Relaxed structures: Ta8Ni

In Ta8Ni, every Ta atom was replaced by Ti, Zr or Hf. Each began in the structure of Ta8Ni, and the atoms and the lattice relaxed within its symmetry.

Ta8Ni (I4/mmm), relaxed in PBEsol:
{"group": "I4/mmm", "cell": {"a": 9.529, "c": 3.348}, "sites": [["Ni", "2a", 0, 0, 0], ["Ta", "8h", 0.1631, 0.1631, 0.5], ["Ta", "8i", 0, 0.3301, 0]]}

Ti8Ni (I4/mmm), unstable to distortion according to a learned potential, relaxed in PBEsol:
{"group": "I4/mmm", "cell": {"a": 9.715, "c": 2.98}, "sites": [["Ni", "2a", 0, 0, 0], ["Ti", "8h", 0.1597, 0.1597, 0.5], ["Ti", "8i", 0, 0.3324, 0]]}

Zr8Ni (I4/mmm), relaxed in PBEsol:
{"group": "I4/mmm", "cell": {"a": 10.782, "c": 3.181}, "sites": [["Ni", "2a", 0, 0, 0], ["Zr", "8h", 0.1544, 0.1544, 0.5], ["Zr", "8i", 0, 0.3299, 0]]}

Hf8Ni (I4/mmm), unstable to distortion according to a learned potential, relaxed in PBEsol:
{"group": "I4/mmm", "cell": {"a": 10.653, "c": 3.164}, "sites": [["Hf", "8h", 0.1557, 0.1557, 0.5], ["Hf", "8i", 0, 0.3318, 0], ["Ni", "2a", 0, 0, 0]]}

Hf8Ni (I4/mmm), held on the lattice of Ta8Ni, relaxed in r2SCAN:
{"group": "I4/mmm", "cell": {"a": 9.581, "c": 3.377}, "sites": [["Hf", "8h", 0.1583, 0.1583, 0.5], ["Hf", "8i", 0, 0.3353, 0], ["Ni", "2a", 0, 0, 0]]}

Hf8Ni (I4/mmm), held on the lattice of Ta8Ni, relaxed in PBEsol:
{"group": "I4/mmm", "cell": {"a": 9.529, "c": 3.348}, "sites": [["Hf", "8h", 0.1587, 0.1587, 0.5], ["Hf", "8i", 0, 0.3344, 0], ["Ni", "2a", 0, 0, 0]]}
